Computed properties of Zr3C (Immm)

This crystal was modelled from Ti3C (Immm) by replacing Ti by Zr.

How was it computed?
Our DFT code relaxed the cell in r2SCAN, with our DFT code's soft PAW datasets, plane waves to 500 eV, Gaussian smearing of 0.1 eV. A copy was also relaxed with PBEsol (our DFT code).

Computing times, on virtual CPUs of a shared AMD EPYC server
Method | k-points | One run
r2SCAN (our DFT code) | 12×12×12 | 76 s on 1 CPU
PBEsol (our DFT code) | 12×12×12 | 34 s on 1 CPU
r2SCAN+rVV10 (our DFT code) | 12×12×12 | 47 s on 1 CPU
SCAN+rVV10 (VASP) | 12×12×12 | not given
HISS (our DFT code) | 10×10×10 | 34 s on 6 CPUs
HSE06 (our DFT code) | 10×10×10 | 37 s on 6 CPUs
One run is the wall time to compute the 4-atom cell from scratch, at fixed geometry with those k-points, plus any analysis of its bands, orbitals and charges, which differs between methods.

The formation energy's elemental references include diamond-cubic C. The plasma energy is the unscreened one, from the bands' slopes on the Fermi surface, which was sampled on a fine grid of its own, and not on the k-mesh. It is not the plasmon's energy, which is shifted by transitions between bands. Among metals that have been measured, Drude fits to optical data mostly come within 10% of such values for simple and noble metals. They are up to about 40% lower for transition metals and their compounds, and lower still for strongly correlated ones. The mean over directions is a root mean square. The product ρλ of resistivity and mean free path follows from the Fermi surface alone, which was sampled on a fine grid of its own, and not on the k-mesh. It assumes one mean free path λ for all electrons, and gives neither ρ nor λ by itself. The smaller it is, the less resistivity a thin film's or wire's surfaces add. As a guide to real films it is rough: among metals that have been measured, fits to resistivity against thickness match it for some, and are larger for most, at times tenfold. The mean over directions is a harmonic one.

Where are the atoms?
The crystal is orthorhombic, Immm (No. 71), with a = 3.351 Å, b = 4.572 Å, c = 10.090 Å. Its sites are C 2d (0, 1/2, 0); Zr 2a (0, 0, 0), 4i (0, 0, 0.3454).

What is known of its stability?
At 0 K, PBEsol finds almost no stiffness against one strain.

What does the calculation predict?
Method | Formation energy (eV/atom) | Volume per atom (Å³) | Drude plasma energy (mean over directions), in eV | Resistivity times mean free path, ρλ (mean over directions), in 10⁻¹⁶ Ω m²
r2SCAN | −0.500 | 19.32 | 3.55 | 14.5
PBEsol | −0.438 | 18.63 | 3.55 | 13.9

It has no band gap in r2SCAN, and the states at the Fermi level are mainly Zr d. It has none in HISS or HSE06 either.